Relaxed structures: Ti2CGe

In Ti2CGe, one Ti atom in 14 was replaced by Mo or W. All runs used one cell of 28 atoms, in which the atoms and the lattice relaxed.

Ti2CGe (R-3m), relaxed in r2SCAN:
{"group": "R-3m", "cell": {"a": 3.092, "c": 19.464}, "sites": [["C", "3b", 0, 0, 0.5], ["Ge", "3a", 0, 0, 0], ["Ti", "6c", 0, 0, 0.2255]]}

Ti2CGe (R-3m), relaxed in PBEsol:
{"group": "R-3m", "cell": {"a": 3.058, "c": 19.431}, "sites": [["C", "3b", 0, 0, 0.5], ["Ge", "3a", 0, 0, 0], ["Ti", "6c", 0, 0, 0.2256]]}

Ti2CGe (R-3m), relaxed in HSE06:
{"group": "R-3m", "cell": {"a": 3.072, "c": 19.442}, "sites": [["C", "3b", 0, 0, 0.5], ["Ge", "3a", 0, 0, 0], ["Ti", "6c", 0, 0, 0.2251]]}

Mo substituting for Ti in Ti2CGe (R-3m), 1 in 14, relaxed in r2SCAN:
{"group": "R3", "cell": {"a": 8.166, "c": 19.501}, "sites": [["C", "3a", 0, 0, 0.4984], ["C", "9b", 0.047, 0.2377, 0.166], ["C", "9b", 0.1413, 0.7143, 0.5018], ["Ge", "3a", 0, 0, 0.0006], ["Ge", "9b", 0.0445, 0.2214, 0.6675], ["Ge", "9b", 0.142, 0.7058, 0.9992], ["Mo", "3a", 0, 0, 0.7781], ["Ti", "3a", 0, 0, 0.2243], ["Ti", "9b", 0.048, 0.2396, 0.8938], ["Ti", "9b", 0.0488, 0.2412, 0.4404], ["Ti", "9b", 0.1409, 0.7127, 0.2242], ["Ti", "9b", 0.143, 0.7156, 0.7733]]}

Mo substituting for Ti in Ti2CGe (R-3m), 1 in 14, relaxed in PBEsol:
{"group": "R3", "cell": {"a": 8.075, "c": 19.489}, "sites": [["C", "3a", 0, 0, 0.5013], ["C", "9b", 0.0474, 0.8084, 0.1652], ["C", "9b", 0.1427, 0.4288, 0.5005], ["Ge", "3a", 0, 0, 0.9996], ["Ge", "9b", 0.0421, 0.8085, 0.6673], ["Ge", "9b", 0.153, 0.4414, 0.9992], ["Mo", "3a", 0, 0, 0.2227], ["Ti", "3a", 0, 0, 0.7752], ["Ti", "9b", 0.0461, 0.8077, 0.4422], ["Ti", "9b", 0.0489, 0.8098, 0.8931], ["Ti", "9b", 0.1413, 0.4271, 0.7732], ["Ti", "9b", 0.1414, 0.426, 0.2263]]}

Mo substituting for Ti in Ti2CGe (R-3m), 1 in 14, relaxed in HSE06:
{"group": "R3", "cell": {"a": 8.1, "c": 19.524}, "sites": [["C", "3a", 0, 0, 0.5015], ["C", "9b", 0.0475, 0.8076, 0.1648], ["C", "9b", 0.1424, 0.4289, 0.5006], ["Ge", "3a", 0, 0, 0.9994], ["Ge", "9b", 0.0392, 0.8082, 0.6675], ["Ge", "9b", 0.1553, 0.4432, 0.9991], ["Mo", "3a", 0, 0, 0.2225], ["Ti", "3a", 0, 0, 0.7758], ["Ti", "9b", 0.046, 0.8074, 0.4426], ["Ti", "9b", 0.0485, 0.8094, 0.8929], ["Ti", "9b", 0.1408, 0.4247, 0.2259], ["Ti", "9b", 0.1418, 0.4276, 0.7735]]}

W substituting for Ti in Ti2CGe (R-3m), 1 in 14, relaxed in r2SCAN:
{"group": "R3", "cell": {"a": 8.167, "c": 19.493}, "sites": [["C", "3a", 0, 0, 0.5015], ["C", "9b", 0.0473, 0.8091, 0.1652], ["C", "9b", 0.143, 0.429, 0.5007], ["Ge", "3a", 0, 0, 0.9995], ["Ge", "9b", 0.0387, 0.8105, 0.6674], ["Ge", "9b", 0.1568, 0.4477, 0.9991], ["Ti", "3a", 0, 0, 0.7761], ["Ti", "9b", 0.0454, 0.8065, 0.4426], ["Ti", "9b", 0.0492, 0.81, 0.8937], ["Ti", "9b", 0.1408, 0.4258, 0.2262], ["Ti", "9b", 0.1411, 0.426, 0.7724], ["W", "3a", 0, 0, 0.2212]]}

W substituting for Ti in Ti2CGe (R-3m), 1 in 14, relaxed in PBEsol:
{"group": "R3", "cell": {"a": 8.076, "c": 19.49}, "sites": [["C", "3a", 0, 0, 0.4987], ["C", "9b", 0.0476, 0.2378, 0.1661], ["C", "9b", 0.1424, 0.7139, 0.5013], ["Ge", "3a", 0, 0, 0.0004], ["Ge", "9b", 0.044, 0.224, 0.6673], ["Ge", "9b", 0.1426, 0.7087, 0.9994], ["Ti", "3a", 0, 0, 0.2247], ["Ti", "9b", 0.0478, 0.2403, 0.8938], ["Ti", "9b", 0.0482, 0.2402, 0.4404], ["Ti", "9b", 0.1404, 0.7123, 0.2243], ["Ti", "9b", 0.1434, 0.7156, 0.7734], ["W", "3a", 0, 0, 0.7777]]}

W substituting for Ti in Ti2CGe (R-3m), 1 in 14, relaxed in HSE06:
{"group": "R3", "cell": {"a": 8.1, "c": 19.53}, "sites": [["C", "3a", 0, 0, 0.4986], ["C", "9b", 0.0473, 0.2378, 0.166], ["C", "9b", 0.1419, 0.714, 0.5016], ["Ge", "3a", 0, 0, 0.0006], ["Ge", "9b", 0.0434, 0.2217, 0.6674], ["Ge", "9b", 0.1432, 0.7055, 0.9993], ["Ti", "3a", 0, 0, 0.2239], ["Ti", "9b", 0.0478, 0.24, 0.8936], ["Ti", "9b", 0.0488, 0.2415, 0.4408], ["Ti", "9b", 0.1398, 0.7121, 0.224], ["Ti", "9b", 0.143, 0.7154, 0.7736], ["W", "3a", 0, 0, 0.778]]}
